SmCo6Sn6 (P6/mmm)

The starting structure is that of ScFe6Sn6 (P6/mmm), with Sc replaced by Sm, and Fe replaced by Co.

VASP relaxed the atoms and the lattice in PBE, with PBE PAW potentials (Co, Sn_d, Sm_3), a 520 eV cutoff, Gaussian smearing of 0.1 eV and 6×6×3 k-points along the computed cell's own vectors. The spins are collinear and spin–orbit coupling is left out, so no moment has an orbital part. An atom's moment is the part within a sphere round it, so the atoms' moments needn't add up to the cell's.

Computing times, on virtual CPUs of a shared Intel Xeon server
Method | k-points | Work | Runs | Total CPU time
PBE (VASP) | 6×6×3 | 1 cell of 13 atoms, relaxed | 5 | 11 h
A total includes any relaxation, mostly from another method's geometry, and further runs for band edges, spin states, other properties or references, whose cells and meshes can differ.

The 4f electrons of Sm are frozen in the core, as in Sm³⁺, so no computed moment includes theirs. By Hund's rules the free ion has 0.71 μB, from spin and orbit together, and a crystal's field can lower that. The PBE formation energy is against the pure elements, each relaxed by the same method, and has no fitted corrections. In a test on known compounds, such values lay typically 0.05 eV per atom from measured enthalpies, and over 0.18 in one case of ten. It doesn't show whether the crystal is stable against other compounds.

The crystal is hexagonal, P6/mmm (No. 191), with a = 5.404 Å, c = 8.613 Å. These and the sites are of the conventional cell, and the computed one has 13 atoms.

Element | Site | Position | Spin moment in PBE, without the 4f electrons of Sm (μB)
Co | 6i | 0, 1/2, 0.2485 | 0.00
Sn | 2c | 1/3, 2/3, 0 | 0.00
Sn | 2d | 1/3, 2/3, 1/2 | 0.00
Sn | 2e | 0, 0, 0.3367 | 0.00
Sm | 1a | 0, 0, 0 | 0.00

Property | Method and value
Net spin moment of the 13-atom cell, without the 4f electrons of Sm | PBE gives 0.00 μB
Formation energy | PBE gives −0.140 eV/atom
Volume | PBE gives 16.76 Å³ per atom

In PBE the state given has no atom with a moment of 0.1 μB or more, and no gap or one of under 0.1 eV. Its spins started with sizes of 2.5 μB on Co. The crystal was first relaxed from a start with parallel spins, and two other patterns of signs were then tried at that geometry. Both ended with much the same moments as the first. An order that wasn't tried may lie lower. The relaxation kept the symmetry of the atoms and their starting spins. Any distortions of under 0.02 Å were then averaged out.